Relaxed structures: GeTe

In GeTe, a fraction x of the Te atoms was replaced by S. Every composition used one cell of 8 atoms with 4 of these sites, and the atoms and the lattice relaxed.

Ge2TeS (Pm), relaxed in PBE (GPAW) (doubtful):
{"group": "Pm", "cell": {"a": 4.332, "b": 4.009, "c": 6.092, "beta": 93.67}, "sites": [["Ge", "1a", 0.9968, 0, 0.9506], ["Ge", "1b", 0.5485, 0.5, 0.54], ["S", "1a", 0.9137, 0, 0.5525], ["Te", "1b", 0.4569, 0.5, 0.9989]]}
